MnNi5O8 (F-43m)

The starting structure is that of MgMn5O8 (I-4m2), with the Mn on one of its sites replaced by Ni, and Mg replaced by Ni.

VASP relaxed the atoms and the lattice in PBE+U, with PBE PAW potentials (O, Mn_pv, Ni_pv), a 520 eV cutoff, Gaussian smearing of 0.05 eV, U = 3.9 eV on Mn d, U = 6.2 eV on Ni d and 5×5×5 k-points along the computed cell's own vectors. r2SCAN was run once at that geometry, with no U, from the same starting spins. The spins are collinear and spin–orbit coupling is left out, so no moment has an orbital part. An atom's moment is the part within a sphere round it, so the atoms' moments needn't add up to the cell's. In a test, such moments on V to Ni lay typically 0.2 to 0.4 μB from measured ordered moments. In a test, a search of spin orders like the one below ended with antiparallel spins for three in four known antiferromagnets, and with parallel ones for seven in eight ferromagnets.

Computing times, on virtual CPUs of a shared Intel Xeon server
Method | k-points | Work | Runs | Total CPU time
PBE+U (VASP) | 5×5×5 | 1 cell of 14 atoms, relaxed | 14 | 2.6 h
r2SCAN (VASP) | 5×5×5 | 1 cell of 14 atoms, fixed geometry | 1 | 29 min
A total includes any relaxation, mostly from another method's geometry, and further runs for band edges, spin states, other properties or references, whose cells and meshes can differ.

In a metal, r2SCAN tends to overstate moments. The PBE+U formation energy is against the pure elements, each relaxed by the same method but with no U on Mn or Ni. It includes the fitted corrections of Wang et al. (2021) that the Materials Project uses: −0.687 eV for each O, −1.668 eV for each Mn and −2.541 eV for each Ni. In a test on known compounds, such values lay typically 0.05 eV per atom from measured enthalpies, and over 0.18 in one case of ten. It doesn't show whether the crystal is stable against other compounds.

The crystal is cubic (F-43m). Its 14-atom cell in fractional coordinates:
a, b, c = 5.894, 5.894, 5.894 Å; α, β, γ = 120°, 120°, 90°
O 0.8599 0.62 0.2399
O 0.8687 0.1313 0.7374
O 0.8687 0.1313 0.2626
O 0.8687 0.6062 0.7374
O 0.38 0.1401 0.7601
O 0.38 0.62 0.2399
O 0.38 0.62 0.7601
O 0.3938 0.1313 0.2626
Mn 0 0 0
Ni 0.25 0.75 0.5
Ni 0.1259 0.3753 0.7506
Ni 0.6247 0.3753 0.2494
Ni 0.6247 0.3753 0.7506
Ni 0.6247 0.8741 0.2494

Spin moments in μB, in the same order of atoms:
PBE+U: 0.16 −0.14 −0.14 −0.14 0.16 0.16 0.16 −0.14 3.85 2.11 1.68 1.68 1.68 1.68
r2SCAN: 0.30 0.02 0.02 0.02 0.30 0.30 0.30 0.02 3.57 1.87 1.46 1.46 1.46 1.46

Net spin moment of the 14-atom cell: PBE+U gives 13.00 μB, r2SCAN gives 12.99 μB
Formation energy: PBE+U gives −1.169 eV/atom
Volume: PBE+U gives 10.34 Å³ per atom

In PBE+U the state given has parallel spins, and no gap or one of under 0.1 eV. Its spins started with sizes of 5 μB on Mn and 1 μB on Ni. The crystal was first relaxed from a start with parallel spins, and two other patterns of signs were then tried at that geometry. The first state is the one given. The nearest other had antiparallel spins that cancel, and lay 2 meV per atom of Mn or Ni above it. So small a difference leaves the true order open. The relaxation kept the symmetry of the atoms and their starting spins. Any distortions of under 0.02 Å were then averaged out. The crystal started in the space group I-4m2 and ended in F-43m.